Sr3Fe2VO8 (P1)

The starting structure is that of Ca3Fe2TiO8 (P21), with Ti replaced by V, and Ca replaced by Sr.

VASP relaxed the atoms and the lattice in PBE+U, with PBE PAW potentials (O, V_pv, Fe_pv, Sr_sv), a 520 eV cutoff, Gaussian smearing of 0.05 eV, U = 3.25 eV on V d, U = 5.3 eV on Fe d and 4×4×2 k-points along the computed cell's own vectors. r2SCAN was run once at that geometry, with no U, from the same starting spins. The spins are collinear and spin–orbit coupling is left out, so no moment has an orbital part. An atom's moment is the part within a sphere round it, so the atoms' moments needn't add up to the cell's. In a test, such moments on V to Ni lay typically 0.2 to 0.4 μB from measured ordered moments. In a test, a search of spin orders like the one below ended with antiparallel spins for three in four known antiferromagnets, and with parallel ones for seven in eight ferromagnets.

Computing times, on virtual CPUs of a shared Intel Xeon server
Method | k-points | Work | Runs | Total CPU time
PBE+U (VASP) | 4×4×2 | 1 cell of 28 atoms, relaxed | 8 | 8 h
r2SCAN (VASP) | 4×4×2 | 1 cell of 28 atoms, fixed geometry | 1 | 2 h
A total includes any relaxation, mostly from another method's geometry, and further runs for band edges, spin states, other properties or references, whose cells and meshes can differ.

The relaxed crystal lies within 0.1 Å of the higher symmetry P21. In a test of crystals so near a higher symmetry, about one in twenty had stopped over 1 meV per atom short of its minimum. The PBE+U formation energy is against the pure elements, each relaxed by the same method but with no U on V or Fe. It includes the fitted corrections of Wang et al. (2021) that the Materials Project uses: −0.687 eV for each O, −1.700 eV for each V and −2.256 eV for each Fe. In a test on known compounds, such values lay typically 0.05 eV per atom from measured enthalpies, and over 0.18 in one case of ten. It doesn't show whether the crystal is stable against other compounds.

The crystal is triclinic (P1). Its 28-atom cell in JSON:
{"lattice_angstrom": [[5.657, -0.0001, 0.0014], [-0.0001, 5.5538, 0.0008], [-0.0049, 0.0017, 11.8714]], "species": ["O", "O", "O", "O", "O", "O", "O", "O", "O", "O", "O", "O", "O", "O", "O", "O", "V", "V", "Fe", "Fe", "Fe", "Fe", "Sr", "Sr", "Sr", "Sr", "Sr", "Sr"], "fractional": [[0.0103, 0.7331, 0.6602], [0.9991, 0.7433, 0.344], [0.9899, 0.2333, 0.34], [0.0009, 0.243, 0.6561], [0.5015, 0.7462, 0.6808], [0.5142, 0.7565, 0.317], [0.4987, 0.2465, 0.3197], [0.4859, 0.2561, 0.6832], [0.6182, 0.6129, 0.9993], [0.382, 0.1134, 0.9999], [0.7959, 0.009, 0.8527], [0.7969, 0.0084, 0.1466], [0.2023, 0.511, 0.1458], [0.2042, 0.507, 0.8514], [0.7112, 0.9985, 0.4983], [0.289, 0.4988, 0.5025], [0.7445, 0.9962, 0.3385], [0.2554, 0.4961, 0.6628], [0.6815, 0.9524, 0.9999], [0.3178, 0.453, 0.9991], [0.7471, 0.9955, 0.6652], [0.2533, 0.4957, 0.3367], [0.7676, 0.4913, 0.8113], [0.7679, 0.4917, 0.188], [0.2322, 0.9916, 0.1885], [0.2324, 0.9915, 0.8118], [0.7539, 0.4959, 0.5001], [0.2461, 0.996, 0.5005]]}

Spin moments in μB, in the same order of atoms:
PBE+U: 0.10 0.09 0.10 0.09 0.10 0.10 0.10 0.10 0.00 0.00 −0.10 −0.14 0.20 0.15 0.09 0.10 −0.87 −0.85 −4.12 4.14 4.25 4.26 0.00 0.00 0.00 0.00 0.00 0.00
r2SCAN: 0.12 0.12 0.12 0.12 0.12 0.12 0.12 0.12 0.00 0.00 −0.13 −0.18 0.25 0.19 0.12 0.14 −0.73 −0.72 −3.86 3.89 3.98 4.00 0.00 0.00 0.00 0.00 0.00 0.00

Property | Method and value
Net spin moment of the 28-atom cell | PBE+U gives 8.00 μB, r2SCAN gives 7.97 μB
Formation energy | PBE+U gives −2.594 eV/atom
Volume | PBE+U gives 13.32 Å³ per atom

In PBE+U the state given has antiparallel spins that don't cancel, and a gap at the computed k-points. Its spins started with sizes of 3 μB on V and 5 μB on Fe. The crystal was first relaxed from a start with parallel spins, and two other patterns of signs were then tried at that geometry. The lower lay 60 meV per atom of Fe or V below the first state, so it was relaxed in its turn and is the one given. The first had parallel spins, with a net moment of 22.00 μB for this cell. An order that wasn't tried may lie lower. The relaxation kept the symmetry of the atoms and their starting spins. Any distortions of under 0.02 Å were then averaged out. The crystal started in the space group P21 and ended in P1. That change may belong to this one state at 0 K, and need not be seen in a sample.